Relaxed structures: V4Pt

Superlattices of V4Pt and Nb4Pt were built with (11-20) interfaces. Each has n planes of V and then n of Nb, and n was varied. Indices refer to the conventional cell of the ordered crystal (R-3m). On the cubic axes of the simpler crystal in which V and Pt aren't told apart, (11-20) is of the type {110}. Each stands free: its atoms and lattice relaxed, so the two kinds of layer share one in-plane lattice. The two pure crystals are given unstrained, in the same structure.

V4Pt (R-3m), relaxed in PBEsol (GPAW):
{"group": "R-3m", "cell": {"a": 4.221, "c": 12.936}, "sites": [["Pt", "3a", 0, 0, 0], ["V", "6c", 0, 0, 0.2024], ["V", "6c", 0, 0, 0.4069]]}

Nb2V2Pt (P2/m), 1 + 1 superlattice, relaxed in PBEsol (GPAW):
{"group": "P2/m", "cell": {"a": 5.187, "b": 4.376, "c": 6.825, "beta": 101.4}, "sites": [["Nb", "2m", 0.1877, 0, 0.4002], ["Nb", "2m", 0.4062, 0, 0.8019], ["Pt", "1a", 0, 0, 0], ["Pt", "1h", 0.5, 0.5, 0.5], ["V", "2n", 0.1044, 0.5, 0.7099], ["V", "2n", 0.3065, 0.5, 0.0923]]}

Nb2V2Pt (P2/c), 2 + 2 superlattice, relaxed in PBEsol (GPAW):
{"group": "P2/c", "cell": {"a": 5.18, "b": 8.748, "c": 7.716, "beta": 119.78}, "sites": [["Nb", "4g", 0.2087, 0.3676, 0.6527], ["Nb", "4g", 0.3984, 0.3634, 0.051], ["Pt", "2e", 0, 0.1124, 0.75], ["Pt", "2e", 0, 0.3571, 0.25], ["V", "4g", 0.2206, 0.1133, 0.1533], ["V", "4g", 0.3956, 0.1135, 0.544]]}

Nb4Pt (R-3m), relaxed in PBEsol (GPAW):
{"group": "R-3m", "cell": {"a": 4.59, "c": 13.872}, "sites": [["Nb", "6c", 0, 0, 0.2003], ["Nb", "6c", 0, 0, 0.4023], ["Pt", "3a", 0, 0, 0]]}
